Relaxed structures: Si2CGe

In Si2CGe, one C atom in 8 was replaced by B, N or P. All runs used one cell of 32 atoms, in which the atoms and the lattice relaxed.

Si2CGe (P63mc), relaxed in PBE (Quantum ESPRESSO):
{"group": "P6_3mc", "cell": {"a": 3.455, "c": 11.917}, "sites": [["C", "2a", 0, 0, 0.0015], ["Ge", "2b", "1/3", "2/3", 0.2557], ["Si", "2a", 0, 0, 0.162], ["Si", "2b", "1/3", "2/3", 0.4568]]}

B substituting for C in Si2CGe (P63mc), 1 in 8, relaxed in PBE (Quantum ESPRESSO):
{"group": "P3m1", "cell": {"a": 6.935, "c": 11.964}, "sites": [["B", "1a", 0, 0, 0.5001], ["C", "1a", 0, 0, 0.0028], ["C", "3d", 0.0027, 0.5013, 0.501], ["C", "3d", 0.5001, 0.0002, 0.0017], ["Ge", "1b", "1/3", "2/3", 0.7536], ["Ge", "1c", "2/3", "1/3", 0.2537], ["Ge", "3d", 0.1681, 0.3361, 0.2557], ["Ge", "3d", 0.3344, 0.1672, 0.7568], ["Si", "1a", 0, 0, 0.1637], ["Si", "1a", 0, 0, 0.6658], ["Si", "1b", "1/3", "2/3", 0.9554], ["Si", "1c", "2/3", "1/3", 0.4559], ["Si", "3d", 0.0016, 0.5008, 0.1614], ["Si", "3d", 0.1681, 0.3361, 0.4577], ["Si", "3d", 0.3344, 0.1672, 0.9567], ["Si", "3d", 0.5007, 0.0014, 0.6612]]}

N substituting for C in Si2CGe (P63mc), 1 in 8, relaxed in PBE (Quantum ESPRESSO):
{"group": "P3m1", "cell": {"a": 6.95, "c": 11.853}, "sites": [["C", "1a", 0, 0, 0.0031], ["C", "3d", 0.0052, 0.5026, 0.5022], ["C", "3d", 0.5001, 0.0003, 0.0011], ["Ge", "1b", "1/3", "2/3", 0.7557], ["Ge", "1c", "2/3", "1/3", 0.255], ["Ge", "3d", 0.1677, 0.3353, 0.2568], ["Ge", "3d", 0.3274, 0.1637, 0.7537], ["N", "1a", 0, 0, 0.5002], ["Si", "1a", 0, 0, 0.1648], ["Si", "1a", 0, 0, 0.654], ["Si", "1b", "1/3", "2/3", 0.957], ["Si", "1c", "2/3", "1/3", 0.4577], ["Si", "3d", 0.0009, 0.5004, 0.1622], ["Si", "3d", 0.1737, 0.3474, 0.4578], ["Si", "3d", 0.3324, 0.1662, 0.9564], ["Si", "3d", 0.5004, 0.0007, 0.6633]]}

P substituting for C in Si2CGe (P63mc), 1 in 8, relaxed in PBE (Quantum ESPRESSO):
{"group": "P3m1", "cell": {"a": 7.084, "c": 11.884}, "sites": [["C", "1a", 0, 0, 0.0035], ["C", "3d", 0.0104, 0.5052, 0.5012], ["C", "3d", 0.5021, 0.0042, 0.0022], ["Ge", "1b", "1/3", "2/3", 0.7545], ["Ge", "1c", "2/3", "1/3", 0.2577], ["Ge", "3d", 0.1693, 0.3387, 0.2498], ["Ge", "3d", 0.3456, 0.1728, 0.7556], ["P", "1a", 0, 0, 0.4992], ["Si", "1a", 0, 0, 0.1657], ["Si", "1a", 0, 0, 0.6872], ["Si", "1b", "1/3", "2/3", 0.9574], ["Si", "1c", "2/3", "1/3", 0.4631], ["Si", "3d", 0.0028, 0.5014, 0.6623], ["Si", "3d", 0.192, 0.384, 0.4488], ["Si", "3d", 0.338, 0.169, 0.9575], ["Si", "3d", 0.5023, 0.0047, 0.1624]]}
